Relaxed structures: MgCrO3

Films of MgCrO3 were cut with (0001) or (10-11) faces. Each has the bulk's composition, and bare surfaces. Indices refer to the conventional cell of the ordered crystal (R-3). On the hexagonal axes of the simpler crystal in which Mg and Cr aren't told apart, (0001) is of the type {0001}. The in-plane lattice was held at the bulk's, and all atoms relaxed.

The (0001) surface of MgCrO3 (R-3), 9.1 Å film, spin-polarized, relaxed in r2SCAN:
20
Lattice="4.9764 0 0 -2.4882 4.3097 0 0 0 21.4347" pbc="T T F"
O 0.657 1.419 7.333
O -1.588 3.031 7.333
O 0.931 4.169 7.333
Mg 2.488 1.437 8.022
Cr 0 2.873 8.056
Cr 0 0 8.432
O -0.833 1.528 9.396
O 1.582 2.824 9.396
O -0.749 4.267 9.396
Mg 2.488 1.437 10.678
Mg 0 2.873 10.757
O 3.237 0.042 12.039
O 0.906 1.485 12.039
O 3.321 2.782 12.039
Cr 0 0 13.003
Cr 2.488 1.437 13.379
Mg 0 2.873 13.412
O 1.558 0.141 14.102
O 4.076 1.279 14.102
O 1.831 2.89 14.102

The (0001) surface of MgCrO3 (R-3), 9.1 Å film, spin-polarized, relaxed in PBEsol:
20
Lattice="4.956 0 0 -2.478 4.292 0 0 0 21.4347" pbc="T T F"
O 0.639 1.406 7.322
O -1.58 3.036 7.322
O 0.941 4.143 7.322
Mg 2.478 1.431 7.997
Cr 0 2.861 8.088
Cr 0 0 8.39
O -0.825 1.512 9.389
O 1.581 2.822 9.389
O -0.756 4.25 9.389
Mg 2.478 1.431 10.666
Mg 0 2.861 10.769
O 3.234 0.042 12.045
O 0.897 1.47 12.045
O 3.303 2.78 12.045
Cr 0 0 13.045
Cr 2.478 1.431 13.347
Mg 0 2.861 13.437
O 1.537 0.149 14.113
O 4.058 1.256 14.113
O 1.839 2.886 14.113

The (10-11) surface of MgCrO3 (R-3), 8.2 Å film, spin-polarized, relaxed in r2SCAN:
20
Lattice="5.3862 -0.0106 0 -2.2902 4.4181 0 0 0 20.6801" pbc="T T F"
O -0.697 3.364 6.489
Mg 1.596 0.857 7.049
O 2.269 2.707 7.276
Cr 4.018 2.337 7.615
O -0.18 1.022 7.822
O 2.894 0.608 8.493
Cr 2.099 3.966 8.881
O -1.437 3.265 9.132
Mg 1.484 0.766 9.895
O 1.321 2.702 10.14
O 4.882 0.513 10.541
Mg -0.667 2.46 10.785
O -0.037 4.379 11.549
Cr 1.813 3.667 11.799
O 3.309 2.607 12.187
O 0.997 2.204 12.858
Cr 2.184 0.878 13.065
O 3.934 0.508 13.405
Mg -0.779 2.369 13.632
O -0.776 4.28 14.192

The (10-11) surface of MgCrO3 (R-3), 8.2 Å film, spin-polarized, relaxed in PBEsol:
20
Lattice="5.3844 0 0 -2.2808 4.3999 0 0 0 20.6801" pbc="T T F"
O -0.676 3.328 6.485
Mg 1.621 0.846 7.042
O 2.266 2.726 7.356
Cr 4.035 2.324 7.632
O -0.113 1.017 7.901
O 2.948 0.599 8.475
Cr 2.135 3.952 8.889
O -1.426 3.243 9.164
Mg 1.478 0.767 9.853
O 1.34 2.715 10.131
O 4.867 0.502 10.549
Mg -0.656 2.45 10.827
O -0.032 4.375 11.516
Cr 1.792 3.666 11.791
O 3.259 2.619 12.205
O 0.936 2.2 12.779
Cr 2.172 0.894 13.049
O 3.942 0.491 13.324
Mg -0.798 2.372 13.638
O -0.782 4.29 14.195
